Relaxed structures: Mo2SSe2Te

One point defect at a time was put into Mo2SSe2Te: Mo-on-S antisite; Mo-on-Se antisite (site 1 of 2); Te-on-Se antisite (site 1 of 2). The perfect cell has 24 atoms. Its lattice was held, and the atoms relaxed.

Mo2SSe2Te (P3m1), relaxed in rev-vdW-DF2 (VASP):
{"group": "P3m1", "cell": {"a": 3.323, "c": 13.125}, "sites": [["Mo", "1a", 0, 0, 0.7364], ["Mo", "1c", "2/3", "1/3", 0.2616], ["S", "1a", 0, 0, 0.3764], ["Se", "1a", 0, 0, 0.1335], ["Se", "1c", "2/3", "1/3", 0.6102], ["Te", "1c", "2/3", "1/3", 0.882]]}

A neutral Mo-on-S antisite in Mo2SSe2Te (P3m1), 24-atom cell, spin-polarized, relaxed in rev-vdW-DF2 (VASP):
{"group": "P3m1", "cell": {"a": 6.647, "c": 13.125}, "sites": [["Mo", "1a", 0, 0, 0.4141], ["Mo", "1a", 0, 0, 0.7293], ["Mo", "1b", "1/3", "2/3", 0.2665], ["Mo", "3d", 0.0014, 0.5007, 0.7275], ["Mo", "3d", 0.3294, 0.1647, 0.2679], ["S", "3d", 0.0062, 0.5031, 0.3816], ["Se", "1a", 0, 0, 0.1408], ["Se", "1b", "1/3", "2/3", 0.6015], ["Se", "3d", 0.0003, 0.5002, 0.1385], ["Se", "3d", 0.3303, 0.1651, 0.601], ["Te", "1b", "1/3", "2/3", 0.8743], ["Te", "3d", 0.3343, 0.1671, 0.8745]]}

A neutral Mo-on-Se antisite (site 1 of 2) in Mo2SSe2Te (P3m1), 24-atom cell, relaxed in rev-vdW-DF2 (VASP):
{"group": "P3m1", "cell": {"a": 6.647, "c": 13.125}, "sites": [["Mo", "1a", 0, 0, 0.264], ["Mo", "1a", 0, 0, 0.605], ["Mo", "1c", "2/3", "1/3", 0.7328], ["Mo", "3d", 0.1596, 0.3193, 0.7287], ["Mo", "3d", 0.5009, 0.0018, 0.2661], ["S", "1c", "2/3", "1/3", 0.3807], ["S", "3d", 0.165, 0.3301, 0.3802], ["Se", "1c", "2/3", "1/3", 0.1366], ["Se", "3d", 0.1674, 0.3348, 0.1367], ["Se", "3d", 0.5009, 0.0018, 0.6053], ["Te", "1a", 0, 0, 0.8864], ["Te", "3d", 0.5007, 0.0013, 0.8812]]}

A neutral Te-on-Se antisite (site 1 of 2) in Mo2SSe2Te (P3m1), 24-atom cell, relaxed in rev-vdW-DF2 (VASP):
{"group": "P3m1", "cell": {"a": 6.647, "c": 13.125}, "sites": [["Mo", "1a", 0, 0, 0.26], ["Mo", "1c", "2/3", "1/3", 0.7397], ["Mo", "3d", 0.1689, 0.3377, 0.74], ["Mo", "3d", 0.5001, 0.0002, 0.2596], ["S", "1c", "2/3", "1/3", 0.3747], ["S", "3d", 0.1672, 0.3344, 0.3743], ["Se", "1c", "2/3", "1/3", 0.1315], ["Se", "3d", 0.1665, 0.333, 0.1316], ["Se", "3d", 0.5002, 0.0004, 0.6133], ["Te", "1a", 0, 0, 0.5971], ["Te", "1a", 0, 0, 0.8827], ["Te", "3d", 0.5004, 0.0009, 0.886]]}
